HfZr5GaBi2 (Amm2)

HfZr5GaBi2 was built from Hf6GaBi2 (P-62m) by replacing 83.3% of the Hf by Zr in an ordered pattern.

Structure relaxed by r2SCAN in our DFT code. Relaxed separately: the hybrid HSE12s (our DFT code), PBEsol (our DFT code) and the machine-learned potential PET-OMAD-S.

Computing times, on virtual CPUs of a shared AMD EPYC server
Method | k-points | One run
r2SCAN (our DFT code) | 5×5×9 | 1.8 min on 1 CPU
PBEsol (our DFT code) | 5×5×9 | 59 s on 1 CPU
MS1 (VASP) | 5×5×9 | not given
LAK (VASP) | 5×5×9 | not given
HSE12s (our DFT code) | 5×5×9 | 85 s on 8 CPUs
PET-OMAD-S | n/a | under 1 s on 1 CPU
One run is the wall time to compute the 9-atom cell from scratch, at fixed geometry with those k-points, plus any analysis of its bands, orbitals and charges, which differs between methods.

HSE12s tends to make a metal's bands too wide and its moments too large, so a GGA is often nearer to measurement. HSE12s is a refit of the screened hybrid HSE06, with more exact exchange of half the range. The density of states is a broadened average over interpolated bands, and can be 20% or more from the value at the Fermi level itself.

Orthorhombic, Amm2 (No. 38), with a = 3.990 Å, b = 13.322 Å, c = 7.681 Å
Ga 2a (0, 0, 0.001)
Zr 4d (0, 0.1967, 0.197), 2a (0, 0, 0.605), 4e (1/2, 0.3805, 0.382)
Hf 2b (1/2, 0, 0.237)
Bi 4e (1/2, 0.1659, 0.500)

At 0 K, PBEsol finds no imaginary vibration at the zone centre. Its r2SCAN energy of mixing from Hf6GaBi2 and Zr6GaBi2 in the P-62m structure is −16 meV/atom.

Property | r2SCAN | HSE12s | PBEsol | PET-OMAD-S
Formation energy (eV/atom) | −0.521 | n/a | −0.485 | −0.466
Volume per atom (Å³) | 22.68 | 22.52 | 21.99 | 22.02
Bulk modulus (GPa) | 109 | n/a | 113 | 101
Density of states within 0.4 eV of E_F (states/eV per atom) | 0.41 | 0.33 | 0.47 | n/a
Shear modulus (GPa) | 57 | n/a | 56 | 46
Debye temperature from elasticity (K) | 292 | n/a | 289 | 262

It has no band gap in r2SCAN, and the states at the Fermi level are mainly Zr d. It has none in HSE12s either.